Relaxed structures: HgTe

In HgTe, every Hg atom was replaced by Mg, Zn or Pb. Each began in the structure of HgTe, and the atoms and the lattice relaxed within its symmetry.

HgTe (P42/mnm), relaxed in LDA+U+SOC (our DFT code):
{"group": "P4_2/mnm", "cell": {"a": 7.847, "c": 4.535}, "sites": [["Hg", "4f", 0.1805, 0.1805, 0], ["Te", "4g", 0.1795, 0.8205, 0]]}

HgTe (P42/mnm), relaxed in PBEsol0 (our DFT code):
{"group": "P4_2/mnm", "cell": {"a": 7.872, "c": 4.594}, "sites": [["Hg", "4f", 0.181, 0.181, 0], ["Te", "4g", 0.181, 0.819, 0]]}

MgTe (P42/mnm), relaxed in LDA+U+SOC (our DFT code):
{"group": "P4_2/mnm", "cell": {"a": 7.67, "c": 4.584}, "sites": [["Mg", "4f", 0.1699, 0.1699, 0], ["Te", "4g", 0.1915, 0.8085, 0]]}

MgTe (P42/mnm), relaxed in PBEsol0 (our DFT code):
{"group": "P4_2/mnm", "cell": {"a": 7.733, "c": 4.609}, "sites": [["Mg", "4f", 0.1701, 0.1701, 0], ["Te", "4g", 0.1909, 0.8091, 0]]}

ZnTe (P42/mnm), relaxed in LDA+U+SOC (our DFT code):
{"group": "P4_2/mnm", "cell": {"a": 7.318, "c": 4.27}, "sites": [["Te", "4g", 0.1874, 0.8126, 0], ["Zn", "4f", 0.1722, 0.1722, 0]]}

ZnTe (P42/mnm), relaxed in PBEsol0 (our DFT code):
{"group": "P4_2/mnm", "cell": {"a": 7.385, "c": 4.309}, "sites": [["Te", "4g", 0.1873, 0.8127, 0], ["Zn", "4f", 0.1725, 0.1725, 0]]}

ZnTe (P42/mnm), relaxed in LDA (SIESTA):
{"group": "P4_2/mnm", "cell": {"a": 7.373, "c": 4.326}, "sites": [["Te", "4g", 0.1873, 0.8127, 0], ["Zn", "4f", 0.1728, 0.1728, 0]]}

PbTe (P42/mnm), held on the lattice of HgTe, relaxed in r2SCAN (our DFT code):
{"group": "P4_2/mnm", "cell": {"a": 8.039, "c": 4.649}, "sites": [["Pb", "4f", 0.1397, 0.1397, 0], ["Te", "4g", 0.2211, 0.7789, 0]]}

PbTe (P42/mnm), held on the lattice of HgTe, relaxed in PBEsol (GPAW):
{"group": "P4_2/mnm", "cell": {"a": 7.977, "c": 4.595}, "sites": [["Pb", "4f", 0.1404, 0.1404, 0], ["Te", "4g", 0.2189, 0.7811, 0]]}

PbTe (P42/mnm), held on the lattice of HgTe, relaxed in LDA+U+SOC (our DFT code):
{"group": "P4_2/mnm", "cell": {"a": 7.846, "c": 4.534}, "sites": [["Pb", "4f", 0.138, 0.138, 0], ["Te", "4g", 0.2217, 0.7783, 0]]}

PbTe (P42/mnm), held on the lattice of HgTe, relaxed in PBEsol0 (our DFT code):
{"group": "P4_2/mnm", "cell": {"a": 7.872, "c": 4.594}, "sites": [["Pb", "4f", 0.1396, 0.1396, 0], ["Te", "4g", 0.2218, 0.7782, 0]]}

PbTe (P42/mnm), held on the lattice of HgTe, relaxed in HSE06 (VASP):
{"group": "P4_2/mnm", "cell": {"a": 8.039, "c": 4.638}, "sites": [["Pb", "4f", 0.1407, 0.1407, 0], ["Te", "4g", 0.219, 0.781, 0]]}

PbTe (P42/mnm), held on the lattice of HgTe, relaxed in LDA (SIESTA):
{"group": "P4_2/mnm", "cell": {"a": 7.844, "c": 4.623}, "sites": [["Pb", "4f", 0.1412, 0.1412, 0], ["Te", "4g", 0.2209, 0.7791, 0]]}
